Relaxed structures: LaYO2Te

In LaYO2Te, one Te atom in 5 was replaced by S, As or Sb. All runs used one cell of 25 atoms, in which the atoms and the lattice relaxed.

LaYO2Te (I4mm), relaxed in r2SCAN (our DFT code):
{"group": "I4mm", "cell": {"a": 4.024, "c": 12.85}, "sites": [["La", "2a", 0, 0, 0.0006], ["O", "4b", 0, 0.5, 0.4029], ["Te", "2a", 0, 0, 0.6635], ["Y", "2a", 0, 0, 0.323]]}

LaYO2Te (I4mm), relaxed in vdW-DF3-opt2 (Quantum ESPRESSO):
{"group": "I4mm", "cell": {"a": 4.003, "c": 12.719}, "sites": [["La", "2a", 0, 0, 0.0015], ["O", "4b", 0, 0.5, 0.4029], ["Te", "2a", 0, 0, 0.6637], ["Y", "2a", 0, 0, 0.3216]]}

LaYO2Te (I4mm), relaxed in r2SCAN+D3(BJ)-ATM (our DFT code):
{"group": "I4mm", "cell": {"a": 4.011, "c": 12.786}, "sites": [["La", "2a", 0, 0, 0.0011], ["O", "4b", 0, 0.5, 0.4028], ["Te", "2a", 0, 0, 0.6636], ["Y", "2a", 0, 0, 0.3224]]}

LaYO2Te (I4mm), relaxed in HSEsol (our DFT code):
{"group": "I4mm", "cell": {"a": 3.978, "c": 12.691}, "sites": [["La", "2a", 0, 0, 0.0009], ["O", "4b", 0, 0.5, 0.4029], ["Te", "2a", 0, 0, 0.6634], ["Y", "2a", 0, 0, 0.3227]]}

S substituting for Te in LaYO2Te (I4mm), 1 in 5, relaxed in r2SCAN (our DFT code):
{"group": "I4", "cell": {"a": 8.939, "c": 12.792}, "sites": [["La", "2a", 0, 0, 0.8013], ["La", "8c", 0.0984, 0.2949, 0.3038], ["O", "4b", 0, 0.5, 0.2058], ["O", "8c", 0.0996, 0.7996, 0.202], ["O", "8c", 0.101, 0.8012, 0.7028], ["S", "2a", 0, 0, 0.4391], ["Te", "8c", 0.1059, 0.3015, 0.9652], ["Y", "2a", 0, 0, 0.1219], ["Y", "8c", 0.0981, 0.3011, 0.6235]]}

S substituting for Te in LaYO2Te (I4mm), 1 in 5, relaxed in PBEsol (our DFT code):
{"group": "I4", "cell": {"a": 8.846, "c": 12.601}, "sites": [["La", "2a", 0, 0, 0.8022], ["La", "8c", 0.0984, 0.2954, 0.3044], ["O", "4b", 0, 0.5, 0.2056], ["O", "8c", 0.0997, 0.7997, 0.2021], ["O", "8c", 0.1011, 0.8008, 0.7029], ["S", "2a", 0, 0, 0.4439], ["Te", "8c", 0.104, 0.3011, 0.9651], ["Y", "2a", 0, 0, 0.1204], ["Y", "8c", 0.0981, 0.3006, 0.6219]]}

S substituting for Te in LaYO2Te (I4mm), 1 in 5, relaxed in vdW-DF3-opt2 (Quantum ESPRESSO):
{"group": "I4", "cell": {"a": 8.892, "c": 12.644}, "sites": [["La", "2a", 0, 0, 0.8024], ["La", "8c", 0.0983, 0.2957, 0.3043], ["O", "4b", 0, 0.5, 0.2051], ["O", "8c", 0.0998, 0.7999, 0.2021], ["O", "8c", 0.101, 0.8007, 0.703], ["S", "2a", 0, 0, 0.4479], ["Te", "8c", 0.1043, 0.3011, 0.9649], ["Y", "2a", 0, 0, 0.1201], ["Y", "8c", 0.0981, 0.2999, 0.6214]]}

S substituting for Te in LaYO2Te (I4mm), 1 in 5, relaxed in r2SCAN+D3(BJ)-ATM (our DFT code):
{"group": "I4", "cell": {"a": 8.909, "c": 12.715}, "sites": [["La", "2a", 0, 0, 0.8018], ["La", "8c", 0.0983, 0.2954, 0.3041], ["O", "4b", 0, 0.5, 0.2054], ["O", "8c", 0.0997, 0.7998, 0.202], ["O", "8c", 0.101, 0.801, 0.7027], ["S", "2a", 0, 0, 0.444], ["Te", "8c", 0.1051, 0.3013, 0.9651], ["Y", "2a", 0, 0, 0.1211], ["Y", "8c", 0.0981, 0.3004, 0.6225]]}

S substituting for Te in LaYO2Te (I4mm), 1 in 5, relaxed in HSE06 (our DFT code):
{"group": "I4", "cell": {"a": 8.915, "c": 12.792}, "sites": [["La", "2a", 0, 0, 0.8009], ["La", "8c", 0.0985, 0.2946, 0.3036], ["O", "4b", 0, 0.5, 0.2063], ["O", "8c", 0.0995, 0.7994, 0.202], ["O", "8c", 0.1011, 0.8013, 0.703], ["S", "2a", 0, 0, 0.4349], ["Te", "8c", 0.1062, 0.3017, 0.9651], ["Y", "2a", 0, 0, 0.1227], ["Y", "8c", 0.0982, 0.3016, 0.6244]]}

S substituting for Te in LaYO2Te (I4mm), 1 in 5, relaxed in HSEsol (our DFT code):
{"group": "I4", "cell": {"a": 8.838, "c": 12.63}, "sites": [["La", "2a", 0, 0, 0.8017], ["La", "8c", 0.0985, 0.2952, 0.304], ["O", "4b", 0, 0.5, 0.2057], ["O", "8c", 0.0997, 0.7996, 0.202], ["O", "8c", 0.101, 0.801, 0.7029], ["S", "2a", 0, 0, 0.4406], ["Te", "8c", 0.1049, 0.3014, 0.9651], ["Y", "2a", 0, 0, 0.1215], ["Y", "8c", 0.0982, 0.3009, 0.6231]]}

As substituting for Te in LaYO2Te (I4mm), 1 in 5, spin-polarized, relaxed in r2SCAN (our DFT code):
{"group": "I4", "cell": {"a": 8.937, "c": 12.923}, "sites": [["As", "2a", 0, 0, 0.4619], ["La", "2a", 0, 0, 0.8019], ["La", "8c", 0.0971, 0.2969, 0.3005], ["O", "4b", 0, 0.5, 0.2027], ["O", "8c", 0.1004, 0.8005, 0.7053], ["O", "8c", 0.1009, 0.8001, 0.2005], ["Te", "8c", 0.108, 0.3012, 0.9642], ["Y", "2a", 0, 0, 0.1219], ["Y", "8c", 0.0974, 0.2964, 0.6226]]}

As substituting for Te in LaYO2Te (I4mm), 1 in 5, spin-polarized, relaxed in PBEsol (our DFT code) (doubtful):
{"group": "I4", "cell": {"a": 8.84, "c": 12.748}, "sites": [["As", "2a", 0, 0, 0.4624], ["La", "2a", 0, 0, 0.8028], ["La", "8c", 0.097, 0.2966, 0.3013], ["O", "4b", 0, 0.5, 0.2028], ["O", "8c", 0.1006, 0.8004, 0.7055], ["O", "8c", 0.1011, 0.7999, 0.2003], ["Te", "8c", 0.1048, 0.3011, 0.9645], ["Y", "2a", 0, 0, 0.1206], ["Y", "8c", 0.0971, 0.2962, 0.6214]]}

As substituting for Te in LaYO2Te (I4mm), 1 in 5, spin-polarized, relaxed in r2SCAN+D3(BJ)-ATM (our DFT code):
{"group": "I4", "cell": {"a": 8.909, "c": 12.857}, "sites": [["As", "2a", 0, 0, 0.4621], ["La", "2a", 0, 0, 0.8025], ["La", "8c", 0.0971, 0.2968, 0.301], ["O", "4b", 0, 0.5, 0.2026], ["O", "8c", 0.1005, 0.8005, 0.7053], ["O", "8c", 0.1009, 0.8, 0.2003], ["Te", "8c", 0.1075, 0.3013, 0.9644], ["Y", "2a", 0, 0, 0.1213], ["Y", "8c", 0.0973, 0.2964, 0.6221]]}

As substituting for Te in LaYO2Te (I4mm), 1 in 5, spin-polarized, relaxed in HSE06 (our DFT code):
{"group": "I4", "cell": {"a": 8.912, "c": 12.913}, "sites": [["As", "2a", 0, 0, 0.4618], ["La", "2a", 0, 0, 0.8018], ["La", "8c", 0.0972, 0.297, 0.3], ["O", "4b", 0, 0.5, 0.2027], ["O", "8c", 0.1004, 0.8006, 0.7056], ["O", "8c", 0.1009, 0.8001, 0.2005], ["Te", "8c", 0.1085, 0.3014, 0.9638], ["Y", "2a", 0, 0, 0.1223], ["Y", "8c", 0.0974, 0.2964, 0.6232]]}

Sb substituting for Te in LaYO2Te (I4mm), 1 in 5, spin-polarized, relaxed in r2SCAN (our DFT code):
{"group": "I4", "cell": {"a": 8.975, "c": 13.002}, "sites": [["La", "2a", 0, 0, 0.801], ["La", "8c", 0.0982, 0.2986, 0.2991], ["O", "4b", 0, 0.5, 0.2022], ["O", "8c", 0.1001, 0.8002, 0.7053], ["O", "8c", 0.1008, 0.7999, 0.2008], ["Sb", "2a", 0, 0, 0.4645], ["Te", "8c", 0.1053, 0.3005, 0.9638], ["Y", "2a", 0, 0, 0.1233], ["Y", "8c", 0.0985, 0.2973, 0.6236]]}

Sb substituting for Te in LaYO2Te (I4mm), 1 in 5, spin-polarized, relaxed in PBEsol (our DFT code) (doubtful):
{"group": "I4", "cell": {"a": 8.879, "c": 12.818}, "sites": [["La", "2a", 0, 0, 0.2018], ["La", "8c", 0.0981, 0.2985, 0.7], ["O", "4b", 0, 0.5, 0.1023], ["O", "8c", 0.1003, 0.8001, 0.1053], ["O", "8c", 0.1009, 0.7998, 0.6008], ["Sb", "2a", 0, 0, 0.8644], ["Te", "8c", 0.103, 0.3003, 0.3641], ["Y", "2a", 0, 0, 0.5221], ["Y", "8c", 0.0983, 0.2973, 0.0224]]}

Sb substituting for Te in LaYO2Te (I4mm), 1 in 5, spin-polarized, relaxed in r2SCAN+D3(BJ)-ATM (our DFT code):
{"group": "I4", "cell": {"a": 8.946, "c": 12.94}, "sites": [["La", "2a", 0, 0, 0.8015], ["La", "8c", 0.0982, 0.2986, 0.2996], ["O", "4b", 0, 0.5, 0.2021], ["O", "8c", 0.1002, 0.8002, 0.7052], ["O", "8c", 0.1008, 0.7999, 0.2007], ["Sb", "2a", 0, 0, 0.4646], ["Te", "8c", 0.1049, 0.3005, 0.964], ["Y", "2a", 0, 0, 0.1227], ["Y", "8c", 0.0985, 0.2974, 0.6231]]}
